Relaxed structures: TiSSe

In a sheet of TiSSe, one S atom in 12 was replaced by As, Sb or Te. All runs used one cell of 36 atoms, in which the atoms and the in-plane lattice relaxed.

Sb substituting for S in a sheet of TiSSe, 1 in 12, relaxed in PBEsol (GPAW):
36
Lattice="0 11.8018 0 -10.2206 -5.9009 0 0 0 15.9865" pbc="T T F"
Se -1.727 0.97 6.427
Se 0 3.961 6.427
Se -8.494 6.871 6.427
Se -6.763 -1.938 6.459
Se -8.506 1.004 6.499
Se -5.133 0.983 6.499
Se -6.802 3.914 6.499
Se -3.457 3.963 6.459
Se -5.087 6.884 6.499
Se -1.715 6.905 6.499
Se -3.419 9.815 6.499
Se 0 9.776 6.459
Ti -8.475 -2.926 7.956
Ti -1.745 2.975 7.956
Ti 0 11.754 7.956
Ti -6.832 0.003 8.137
Ti -3.429 -0.013 8.109
Ti -5.104 2.933 8.137
Ti -8.505 2.965 8.137
Ti -6.791 5.888 8.109
Ti -3.388 5.904 8.137
Ti 0 5.927 8.109
Ti -5.117 8.834 8.137
Ti -1.716 8.866 8.137
S -6.877 -3.945 9.441
S -8.559 -1.032 9.441
S -1.682 -0.923 9.441
S -3.344 1.955 9.441
S -1.662 4.869 9.441
S -8.539 4.978 9.441
S -5.114 -0.986 9.477
S -6.814 1.967 9.505
S -5.106 4.915 9.477
S -3.407 7.868 9.505
S 0 7.872 9.477
Sb 0 1.967 9.928

Te substituting for S in a sheet of TiSSe, 1 in 12, relaxed in PBEsol (GPAW):
36
Lattice="0 11.8682 0 -10.2782 -5.9341 0 0 0 15.9865" pbc="T T F"
Se -8.58 -4.937 6.511
Se -6.832 -1.967 6.475
Se -8.564 0.988 6.475
Se -5.139 0.991 6.475
Se -1.698 0.997 6.511
Se 0 3.939 6.511
Se -6.854 3.955 6.475
Se -3.446 3.968 6.475
Se -5.139 6.925 6.475
Se -1.715 6.922 6.475
Se -3.424 9.889 6.475
Se 0 9.867 6.475
Ti -8.512 -2.936 8.076
Ti -6.85 0.008 8.094
Ti -3.435 -0.005 8.102
Ti -8.56 2.961 8.094
Ti -5.147 2.965 8.094
Ti -1.767 2.998 8.076
Ti -6.844 5.929 8.102
Ti -3.429 5.942 8.094
Ti 0 5.944 8.102
Ti -5.131 8.899 8.094
Ti -1.719 8.895 8.094
Ti 0 11.806 8.076
S -8.563 -0.967 9.441
S -5.141 -0.99 9.439
S -6.852 1.978 9.448
S -3.446 1.969 9.441
S -8.548 4.932 9.441
S -5.137 4.944 9.439
S -1.715 4.967 9.441
S -6.832 7.903 9.441
S -3.426 7.912 9.448
S 0 7.915 9.439
S -1.731 10.867 9.441
Te 0 1.978 9.913
